Relaxed structures: WTeO6

In a sheet of WTeO6, every O atom was replaced by S or Se. Each began in the structure of WTeO6, and the atoms and the in-plane lattice relaxed within its symmetry.

A sheet of WTeSe6, unstable to distortion according to a learned potential, relaxed in PBEsol (VASP):
8
Lattice="4.9723 0 0 0 5.096 0 0 0 21.4384" pbc="T T F"
Se 1.379 2.548 6.792
W 1.379 2.548 9.045
Se 1.379 0 9.485
Se 3.865 2.548 9.621
Se 3.865 0 10.299
Se 1.379 2.548 11.771
Te 1.379 0 12.773
Se 1.379 0 15.145
